Relaxed structures: LaMn2Si2

Biaxial strain was applied to LaMn2Si2 in the (001) plane. Positive strain is tensile. The atoms and the rest of the lattice relaxed, so that the only stress is the imposed one.

LaMn2Si2 (I4/mmm), -3% biaxial strain in the (001) plane, spin-polarized, relaxed in PBEsol (GPAW):
{"group": "I4/mmm", "cell": {"a": 3.847, "c": 10.873}, "sites": [["La", "2a", 0, 0, 0], ["Mn", "4d", 0, 0.5, 0.25], ["Si", "4e", 0, 0, 0.3714]]}

LaMn2Si2 (I4/mmm), -1.5% biaxial strain in the (001) plane, spin-polarized, relaxed in PBEsol (GPAW):
{"group": "I4/mmm", "cell": {"a": 3.907, "c": 10.683}, "sites": [["La", "2a", 0, 0, 0], ["Mn", "4d", 0, 0.5, 0.25], ["Si", "4e", 0, 0, 0.3716]]}

LaMn2Si2 (I4/mmm), +1.5% biaxial strain in the (001) plane, spin-polarized, relaxed in PBEsol (GPAW):
{"group": "I4/mmm", "cell": {"a": 4.026, "c": 10.337}, "sites": [["La", "2a", 0, 0, 0], ["Mn", "4d", 0, 0.5, 0.25], ["Si", "4e", 0, 0, 0.3708]]}

LaMn2Si2 (I4/mmm), +3% biaxial strain in the (001) plane, spin-polarized, relaxed in PBEsol (GPAW):
{"group": "I4/mmm", "cell": {"a": 4.085, "c": 10.181}, "sites": [["La", "2a", 0, 0, 0], ["Mn", "4d", 0, 0.5, 0.25], ["Si", "4e", 0, 0, 0.3698]]}

LaMn2Si2 (I4/mmm), +3% biaxial strain in the (001) plane, other dimensions held, spin-polarized, relaxed in PBEsol (GPAW):
{"group": "I4/mmm", "cell": {"a": 4.085, "c": 10.506}, "sites": [["La", "2a", 0, 0, 0], ["Mn", "4d", 0, 0.5, 0.25], ["Si", "4e", 0, 0, 0.3688]]}
